Relaxed structures: CuGaTe2

Films of CuGaTe2 with (11-20) faces were cut to different thicknesses. Each has the bulk's composition, and bare surfaces. Indices refer to the conventional cell of the ordered crystal (R-3m). On the cubic axes of the simpler crystal in which Ga and Cu aren't told apart, (11-20) is of the type {110}. The in-plane lattice was held at the bulk's, and all atoms relaxed.

The (11-20) surface of CuGaTe2 (R-3m), 6.1 Å film, relaxed in PBE (GPAW):
12
Lattice="6.963 0.0068 0 -2.3324 6.5686 0 0 0 17.0362" pbc="T T F"
Ga 1.149 6.469 6.334
Te 0.796 1.507 6.574
Te 3.835 4.862 6.574
Cu 5.797 3.188 6.965
Te 4.445 1.534 8.518
Ga 2.315 3.184 8.518
Te 0.186 4.835 8.518
Cu 4.631 6.472 8.518
Cu 5.797 3.188 10.072
Te 0.796 1.507 10.462
Te 3.835 4.862 10.462
Ga 1.149 6.469 10.702
